Relaxed structures: MgCd3S3Se

Biaxial strain was applied to MgCd3S3Se in the (0001) plane. Positive strain is tensile. Indices refer to the conventional cell of the ordered crystal (P3m1). The atoms and the rest of the lattice relaxed, so that the only stress is the imposed one.

MgCd3S3Se (P3m1), relaxed in AM05 (VASP):
{"group": "P3m1", "cell": {"a": 4.162, "c": 13.526}, "sites": [["Cd", "1b", "1/3", "2/3", 0.0029], ["Cd", "1c", "2/3", "1/3", 0.2519], ["Cd", "1c", "2/3", "1/3", 0.7553], ["Mg", "1b", "1/3", "2/3", 0.4894], ["S", "1b", "1/3", "2/3", 0.1911], ["S", "1c", "2/3", "1/3", 0.4398], ["S", "1c", "2/3", "1/3", 0.9427], ["Se", "1b", "1/3", "2/3", 0.6809]]}

MgCd3S3Se (P3m1), relaxed in WC (SIESTA):
{"group": "P3m1", "cell": {"a": 4.163, "c": 13.502}, "sites": [["Cd", "1b", "1/3", "2/3", 0.003], ["Cd", "1c", "2/3", "1/3", 0.2514], ["Cd", "1c", "2/3", "1/3", 0.7563], ["Mg", "1b", "1/3", "2/3", 0.4886], ["S", "1b", "1/3", "2/3", 0.1911], ["S", "1c", "2/3", "1/3", 0.4391], ["S", "1c", "2/3", "1/3", 0.9435], ["Se", "1b", "1/3", "2/3", 0.681]]}

MgCd3S3Se (P3m1), -2.4% biaxial strain in the (0001) plane, relaxed in r2SCAN (our DFT code):
{"group": "P3m1", "cell": {"a": 4.071, "c": 13.876}, "sites": [["Cd", "1b", "1/3", "2/3", 0.0057], ["Cd", "1c", "2/3", "1/3", 0.2551], ["Cd", "1c", "2/3", "1/3", 0.7575], ["Mg", "1b", "1/3", "2/3", 0.4922], ["S", "1b", "1/3", "2/3", 0.1885], ["S", "1c", "2/3", "1/3", 0.4381], ["S", "1c", "2/3", "1/3", 0.9396], ["Se", "1b", "1/3", "2/3", 0.6774]]}

MgCd3S3Se (P3m1), -2.4% biaxial strain in the (0001) plane, relaxed in PBEsol (our DFT code):
{"group": "P3m1", "cell": {"a": 4.043, "c": 13.77}, "sites": [["Cd", "1b", "1/3", "2/3", 0.0057], ["Cd", "1c", "2/3", "1/3", 0.2543], ["Cd", "1c", "2/3", "1/3", 0.7584], ["Mg", "1b", "1/3", "2/3", 0.4919], ["S", "1b", "1/3", "2/3", 0.1882], ["S", "1c", "2/3", "1/3", 0.4369], ["S", "1c", "2/3", "1/3", 0.9402], ["Se", "1b", "1/3", "2/3", 0.6784]]}

MgCd3S3Se (P3m1), -2.4% biaxial strain in the (0001) plane, relaxed in AM05 (VASP):
{"group": "P3m1", "cell": {"a": 4.062, "c": 13.815}, "sites": [["Cd", "1b", "1/3", "2/3", 0.0055], ["Cd", "1c", "2/3", "1/3", 0.2544], ["Cd", "1c", "2/3", "1/3", 0.7579], ["Mg", "1b", "1/3", "2/3", 0.4918], ["S", "1b", "1/3", "2/3", 0.1885], ["S", "1c", "2/3", "1/3", 0.4374], ["S", "1c", "2/3", "1/3", 0.9401], ["Se", "1b", "1/3", "2/3", 0.6784]]}

MgCd3S3Se (P3m1), -2.4% biaxial strain in the (0001) plane, relaxed in WC (SIESTA):
{"group": "P3m1", "cell": {"a": 4.063, "c": 13.828}, "sites": [["Cd", "1b", "1/3", "2/3", 0.0057], ["Cd", "1c", "2/3", "1/3", 0.2539], ["Cd", "1c", "2/3", "1/3", 0.759], ["Mg", "1b", "1/3", "2/3", 0.4916], ["S", "1b", "1/3", "2/3", 0.1882], ["S", "1c", "2/3", "1/3", 0.4364], ["S", "1c", "2/3", "1/3", 0.9407], ["Se", "1b", "1/3", "2/3", 0.6786]]}

MgCd3S3Se (P3m1), -1.2% biaxial strain in the (0001) plane, relaxed in r2SCAN (our DFT code):
{"group": "P3m1", "cell": {"a": 4.121, "c": 13.729}, "sites": [["Cd", "1b", "1/3", "2/3", 0.0043], ["Cd", "1c", "2/3", "1/3", 0.2537], ["Cd", "1c", "2/3", "1/3", 0.7563], ["Mg", "1b", "1/3", "2/3", 0.491], ["S", "1b", "1/3", "2/3", 0.1898], ["S", "1c", "2/3", "1/3", 0.4392], ["S", "1c", "2/3", "1/3", 0.941], ["Se", "1b", "1/3", "2/3", 0.6787]]}

MgCd3S3Se (P3m1), -1.2% biaxial strain in the (0001) plane, relaxed in PBEsol (our DFT code):
{"group": "P3m1", "cell": {"a": 4.093, "c": 13.619}, "sites": [["Cd", "1b", "1/3", "2/3", 0.0043], ["Cd", "1c", "2/3", "1/3", 0.253], ["Cd", "1c", "2/3", "1/3", 0.7571], ["Mg", "1b", "1/3", "2/3", 0.4906], ["S", "1b", "1/3", "2/3", 0.1896], ["S", "1c", "2/3", "1/3", 0.4382], ["S", "1c", "2/3", "1/3", 0.9415], ["Se", "1b", "1/3", "2/3", 0.6797]]}

MgCd3S3Se (P3m1), -1.2% biaxial strain in the (0001) plane, relaxed in AM05 (VASP):
{"group": "P3m1", "cell": {"a": 4.112, "c": 13.671}, "sites": [["Cd", "1b", "1/3", "2/3", 0.0042], ["Cd", "1c", "2/3", "1/3", 0.2532], ["Cd", "1c", "2/3", "1/3", 0.7566], ["Mg", "1b", "1/3", "2/3", 0.4906], ["S", "1b", "1/3", "2/3", 0.1898], ["S", "1c", "2/3", "1/3", 0.4386], ["S", "1c", "2/3", "1/3", 0.9414], ["Se", "1b", "1/3", "2/3", 0.6796]]}

MgCd3S3Se (P3m1), -1.2% biaxial strain in the (0001) plane, relaxed in WC (SIESTA):
{"group": "P3m1", "cell": {"a": 4.113, "c": 13.667}, "sites": [["Cd", "1b", "1/3", "2/3", 0.0043], ["Cd", "1c", "2/3", "1/3", 0.2526], ["Cd", "1c", "2/3", "1/3", 0.7577], ["Mg", "1b", "1/3", "2/3", 0.4902], ["S", "1b", "1/3", "2/3", 0.1896], ["S", "1c", "2/3", "1/3", 0.4377], ["S", "1c", "2/3", "1/3", 0.9421], ["Se", "1b", "1/3", "2/3", 0.6798]]}

MgCd3S3Se (P3m1), +1.2% biaxial strain in the (0001) plane, relaxed in r2SCAN (our DFT code):
{"group": "P3m1", "cell": {"a": 4.221, "c": 13.427}, "sites": [["Cd", "1b", "1/3", "2/3", 0.0017], ["Cd", "1c", "2/3", "1/3", 0.2509], ["Cd", "1c", "2/3", "1/3", 0.7537], ["Mg", "1b", "1/3", "2/3", 0.4887], ["S", "1b", "1/3", "2/3", 0.1924], ["S", "1c", "2/3", "1/3", 0.4414], ["S", "1c", "2/3", "1/3", 0.9438], ["Se", "1b", "1/3", "2/3", 0.6814]]}

MgCd3S3Se (P3m1), +1.2% biaxial strain in the (0001) plane, relaxed in PBEsol (our DFT code):
{"group": "P3m1", "cell": {"a": 4.192, "c": 13.309}, "sites": [["Cd", "1b", "1/3", "2/3", 0.0016], ["Cd", "1c", "2/3", "1/3", 0.2504], ["Cd", "1c", "2/3", "1/3", 0.7543], ["Mg", "1b", "1/3", "2/3", 0.4879], ["S", "1b", "1/3", "2/3", 0.1924], ["S", "1c", "2/3", "1/3", 0.4407], ["S", "1c", "2/3", "1/3", 0.9444], ["Se", "1b", "1/3", "2/3", 0.6823]]}

MgCd3S3Se (P3m1), +1.2% biaxial strain in the (0001) plane, relaxed in AM05 (VASP):
{"group": "P3m1", "cell": {"a": 4.212, "c": 13.38}, "sites": [["Cd", "1b", "1/3", "2/3", 0.0017], ["Cd", "1c", "2/3", "1/3", 0.2508], ["Cd", "1c", "2/3", "1/3", 0.7539], ["Mg", "1b", "1/3", "2/3", 0.4882], ["S", "1b", "1/3", "2/3", 0.1924], ["S", "1c", "2/3", "1/3", 0.441], ["S", "1c", "2/3", "1/3", 0.944], ["Se", "1b", "1/3", "2/3", 0.6821]]}

MgCd3S3Se (P3m1), +1.2% biaxial strain in the (0001) plane, relaxed in WC (SIESTA):
{"group": "P3m1", "cell": {"a": 4.213, "c": 13.334}, "sites": [["Cd", "1b", "1/3", "2/3", 0.0017], ["Cd", "1c", "2/3", "1/3", 0.2501], ["Cd", "1c", "2/3", "1/3", 0.7548], ["Mg", "1b", "1/3", "2/3", 0.4871], ["S", "1b", "1/3", "2/3", 0.1926], ["S", "1c", "2/3", "1/3", 0.4406], ["S", "1c", "2/3", "1/3", 0.945], ["Se", "1b", "1/3", "2/3", 0.6823]]}

MgCd3S3Se (P3m1), +2.4% biaxial strain in the (0001) plane, relaxed in r2SCAN (our DFT code):
{"group": "P3m1", "cell": {"a": 4.271, "c": 13.272}, "sites": [["Cd", "1b", "1/3", "2/3", 0.0004], ["Cd", "1c", "2/3", "1/3", 0.2496], ["Cd", "1c", "2/3", "1/3", 0.7523], ["Mg", "1b", "1/3", "2/3", 0.4874], ["S", "1b", "1/3", "2/3", 0.1938], ["S", "1c", "2/3", "1/3", 0.4425], ["S", "1c", "2/3", "1/3", 0.9452], ["Se", "1b", "1/3", "2/3", 0.6828]]}

MgCd3S3Se (P3m1), +2.4% biaxial strain in the (0001) plane, relaxed in PBEsol (our DFT code):
{"group": "P3m1", "cell": {"a": 4.242, "c": 13.149}, "sites": [["Cd", "1b", "1/3", "2/3", 0.0003], ["Cd", "1c", "2/3", "1/3", 0.2491], ["Cd", "1c", "2/3", "1/3", 0.7529], ["Mg", "1b", "1/3", "2/3", 0.4864], ["S", "1b", "1/3", "2/3", 0.1939], ["S", "1c", "2/3", "1/3", 0.442], ["S", "1c", "2/3", "1/3", 0.9458], ["Se", "1b", "1/3", "2/3", 0.6836]]}

MgCd3S3Se (P3m1), +2.4% biaxial strain in the (0001) plane, relaxed in AM05 (VASP):
{"group": "P3m1", "cell": {"a": 4.262, "c": 13.231}, "sites": [["Cd", "1b", "1/3", "2/3", 0.0005], ["Cd", "1c", "2/3", "1/3", 0.2496], ["Cd", "1c", "2/3", "1/3", 0.7525], ["Mg", "1b", "1/3", "2/3", 0.4868], ["S", "1b", "1/3", "2/3", 0.1938], ["S", "1c", "2/3", "1/3", 0.4421], ["S", "1c", "2/3", "1/3", 0.9453], ["Se", "1b", "1/3", "2/3", 0.6833]]}

MgCd3S3Se (P3m1), +2.4% biaxial strain in the (0001) plane, relaxed in WC (SIESTA):
{"group": "P3m1", "cell": {"a": 4.263, "c": 13.163}, "sites": [["Cd", "1b", "1/3", "2/3", 0.0003], ["Cd", "1c", "2/3", "1/3", 0.2489], ["Cd", "1c", "2/3", "1/3", 0.7533], ["Mg", "1b", "1/3", "2/3", 0.4854], ["S", "1b", "1/3", "2/3", 0.1941], ["S", "1c", "2/3", "1/3", 0.442], ["S", "1c", "2/3", "1/3", 0.9465], ["Se", "1b", "1/3", "2/3", 0.6836]]}

MgCd3S3Se (P3m1), +2.4% biaxial strain in the (0001) plane, other dimensions held, relaxed in r2SCAN (our DFT code):
{"group": "P3m1", "cell": {"a": 4.271, "c": 13.58}, "sites": [["Cd", "1b", "1/3", "2/3", 0.0017], ["Cd", "1c", "2/3", "1/3", 0.2507], ["Cd", "1c", "2/3", "1/3", 0.7537], ["Mg", "1b", "1/3", "2/3", 0.4892], ["S", "1b", "1/3", "2/3", 0.1921], ["S", "1c", "2/3", "1/3", 0.4408], ["S", "1c", "2/3", "1/3", 0.9437], ["Se", "1b", "1/3", "2/3", 0.6822]]}

MgCd3S3Se (P3m1), +2.4% biaxial strain in the (0001) plane, other dimensions held, relaxed in PBEsol (our DFT code):
{"group": "P3m1", "cell": {"a": 4.242, "c": 13.465}, "sites": [["Cd", "1b", "1/3", "2/3", 0.0017], ["Cd", "1c", "2/3", "1/3", 0.2501], ["Cd", "1c", "2/3", "1/3", 0.7544], ["Mg", "1b", "1/3", "2/3", 0.4885], ["S", "1b", "1/3", "2/3", 0.1921], ["S", "1c", "2/3", "1/3", 0.44], ["S", "1c", "2/3", "1/3", 0.9442], ["Se", "1b", "1/3", "2/3", 0.6831]]}

MgCd3S3Se (P3m1), +2.4% biaxial strain in the (0001) plane, other dimensions held, relaxed in AM05 (VASP):
{"group": "P3m1", "cell": {"a": 4.262, "c": 13.526}, "sites": [["Cd", "1b", "1/3", "2/3", 0.0017], ["Cd", "1c", "2/3", "1/3", 0.2505], ["Cd", "1c", "2/3", "1/3", 0.7539], ["Mg", "1b", "1/3", "2/3", 0.4887], ["S", "1b", "1/3", "2/3", 0.1922], ["S", "1c", "2/3", "1/3", 0.4404], ["S", "1c", "2/3", "1/3", 0.9439], ["Se", "1b", "1/3", "2/3", 0.6829]]}

MgCd3S3Se (P3m1), +2.4% biaxial strain in the (0001) plane, other dimensions held, relaxed in WC (SIESTA):
{"group": "P3m1", "cell": {"a": 4.263, "c": 13.503}, "sites": [["Cd", "1b", "1/3", "2/3", 0.0017], ["Cd", "1c", "2/3", "1/3", 0.2498], ["Cd", "1c", "2/3", "1/3", 0.7549], ["Mg", "1b", "1/3", "2/3", 0.4878], ["S", "1b", "1/3", "2/3", 0.1921], ["S", "1c", "2/3", "1/3", 0.4397], ["S", "1c", "2/3", "1/3", 0.9448], ["Se", "1b", "1/3", "2/3", 0.6832]]}
